Computed properties of C2H6IAs (Pbca)

This crystal was built from C2H6ISb (Pbca) by replacing Sb by As.

How was it computed?
Structure relaxed by HSE06+D3 in the program VASP. Also run on that structure: the hybrid DD-PBE0+SOC (our DFT code). Relaxed separately: r2SCAN+D3(BJ) (our DFT code).

Computing times, on virtual CPUs of a shared AMD EPYC server
Method | k-points | One run
HSE06+D3 (VASP) | 3×2×1 | not given
r2SCAN+D3(BJ) (our DFT code) | 3×2×1 | 64 s on 4 CPUs
LMBJ (VASP) | 3×2×1 | not given
r2SCAN+D3(BJ)-ATM (our DFT code) | 3×2×1 | 30 s on 4 CPUs
DD-PBE0+SOC (our DFT code) | 2×1×1 | 3 min on 16 CPUs
One run is the wall time to compute the 80-atom cell from scratch, at fixed geometry with those k-points, plus any analysis of its bands, orbitals and charges, which differs between methods. One run of DD-PBE0+SOC (our DFT code) leaves out the run for its permittivity. Semilocal runs correct the energies, forces and stresses of HSE06+D3 (VASP) for a coarse k-mesh, and a single run's time leaves them out.

The formation energy's elemental references include diamond-cubic C and the I2 molecule. HSE06+D3 (VASP): In tests on layered crystals, this functional mostly had a layer's own lattice within 1%, but put the layers 2 to 3% too far apart. DD-PBE0 is a dielectric-dependent global hybrid on PBE, whose share of exact exchange is 1/ε∞. By the cell's electronic permittivity in PBEsol, 1/ε∞ is 31.2%. The HSE06+D3 k-mesh is coarse, which can put its gap about 0.05 eV off.

Where are the atoms?
data_C2H6IAs
_symmetry_space_group_name_H-M 'Pbca'
_symmetry_Int_Tables_number 61
_cell_length_a 6.673
_cell_length_b 11.169
_cell_length_c 15.726
_cell_angle_alpha 90
_cell_angle_beta 90
_cell_angle_gamma 90
loop_
_atom_site_label
_atom_site_fract_x
_atom_site_fract_y
_atom_site_fract_z
H1 0.0187 0.1624 0.0816
H2 0.0086 0.1699 0.4677
H3 0.0137 0.0143 0.1223
H4 0.3972 0.3008 0.0772
H5 0.1238 0.2439 0.3791
H6 0.1688 0.05 0.0326
C1 0.4825 0.2195 0.0909
C2 0.108 0.082 0.0927
As1 0.3217 0.1273 0.1716
I1 0.4764 0.4294 0.3381

What does the calculation predict?
Property | HSE06+D3 | r2SCAN+D3(BJ) | DD-PBE0+SOC
Band gap (eV) | 3.94 | 3.13 | 4.93
Formation energy (eV/atom) | n/a | −0.212 | n/a
Volume per atom (Å³) | 14.65 | 13.91 | n/a
Harmonic-mean electron mass (m_e) | n/a | 1.225 | n/a

The machine-learned potential PET-OMAD-S+D3(BJ) disagrees on the volume per atom, giving 12.08 Å³.

What is known of its stability?
At 0 K, rVV10 in our DFT code finds a vibration that is very soft or unstable.